Relaxed structures: Ga5AlN4P2

One point defect at a time was put into Ga5AlN4P2: Al-on-P antisite (next to 4 Ga); Ga vacancy (site 2 of 5); N interstitial. The perfect cell has 36 atoms. Its lattice was held, and the atoms relaxed.

Ga5AlN4P2 (P3m1), relaxed in PBE (VASP):
{"group": "P3m1", "cell": {"a": 3.412, "c": 17.058}, "sites": [["Al", "1c", "2/3", "1/3", 0.6562], ["Ga", "1b", "1/3", "2/3", 0.1588], ["Ga", "1b", "1/3", "2/3", 0.511], ["Ga", "1b", "1/3", "2/3", 0.859], ["Ga", "1c", "2/3", "1/3", 0.0088], ["Ga", "1c", "2/3", "1/3", 0.3088], ["N", "1b", "1/3", "2/3", 0.2752], ["N", "1b", "1/3", "2/3", 0.6279], ["N", "1b", "1/3", "2/3", 0.9748], ["N", "1c", "2/3", "1/3", 0.125], ["P", "1c", "2/3", "1/3", 0.4489], ["P", "1c", "2/3", "1/3", 0.7958]]}

A neutral Al-on-P antisite (next to 4 Ga) in Ga5AlN4P2 (P3m1), 36-atom cell, relaxed in PBE (VASP):
{"group": "P31m", "cell": {"a": 5.91, "c": 17.058}, "sites": [["Al", "1a", 0, 0, 0.4352], ["Al", "1a", 0, 0, 0.6593], ["Al", "2b", "1/3", "2/3", 0.6624], ["Ga", "1a", 0, 0, 0.0085], ["Ga", "1a", 0, 0, 0.2974], ["Ga", "2b", "1/3", "2/3", 0.0066], ["Ga", "2b", "1/3", "2/3", 0.3042], ["Ga", "3c", 0, 0.3208, 0.5195], ["Ga", "3c", 0, 0.3311, 0.8601], ["Ga", "3c", 0, 0.3379, 0.1545], ["N", "1a", 0, 0, 0.1243], ["N", "2b", "1/3", "2/3", 0.1213], ["N", "3c", 0, 0.332, 0.975], ["N", "3c", 0, 0.3386, 0.6345], ["N", "3c", 0, 0.3419, 0.2696], ["P", "1a", 0, 0, 0.797], ["P", "2b", "1/3", "2/3", 0.4504], ["P", "2b", "1/3", "2/3", 0.7995]]}

A neutral Ga vacancy (site 2 of 5) in Ga5AlN4P2 (P3m1), 36-atom cell, relaxed in PBE (VASP):
{"group": "P31m", "cell": {"a": 5.91, "c": 17.058}, "sites": [["Al", "1a", 0, 0, 0.656], ["Al", "2b", "1/3", "2/3", 0.6531], ["Ga", "1a", 0, 0, 0.014], ["Ga", "2b", "1/3", "2/3", 0.0118], ["Ga", "2b", "1/3", "2/3", 0.3064], ["Ga", "3c", 0, 0.3123, 0.5111], ["Ga", "3c", 0, 0.3335, 0.8617], ["Ga", "3c", 0, 0.336, 0.1636], ["N", "1a", 0, 0, 0.1282], ["N", "2b", "1/3", "2/3", 0.1237], ["N", "3c", 0, 0.3306, 0.6287], ["N", "3c", 0, 0.3322, 0.9746], ["N", "3c", 0, 0.3963, 0.273], ["P", "1a", 0, 0, 0.4301], ["P", "1a", 0, 0, 0.7954], ["P", "2b", "1/3", "2/3", 0.4505], ["P", "2b", "1/3", "2/3", 0.7942]]}

A neutral N interstitial in Ga5AlN4P2 (P3m1), 36-atom cell, relaxed in PBE (VASP):
{"group": "P31m", "cell": {"a": 5.91, "c": 17.058}, "sites": [["Al", "1a", 0, 0, 0.6358], ["Al", "2b", "1/3", "2/3", 0.6478], ["Ga", "1a", 0, 0, 0.0081], ["Ga", "1a", 0, 0, 0.3068], ["Ga", "2b", "1/3", "2/3", 0.0142], ["Ga", "2b", "1/3", "2/3", 0.3016], ["Ga", "3c", 0, 0.3304, 0.1576], ["Ga", "3c", 0, 0.3439, 0.5022], ["Ga", "3c", 0, 0.3598, 0.8652], ["N", "1a", 0, 0, 0.1235], ["N", "1a", 0, 0, 0.7356], ["N", "2b", "1/3", "2/3", 0.1286], ["N", "3c", 0, 0.3301, 0.2722], ["N", "3c", 0, 0.3441, 0.9812], ["N", "3c", 0, 0.3465, 0.6158], ["P", "1a", 0, 0, 0.4458], ["P", "1a", 0, 0, 0.826], ["P", "2b", "1/3", "2/3", 0.4376], ["P", "2b", "1/3", "2/3", 0.791]]}
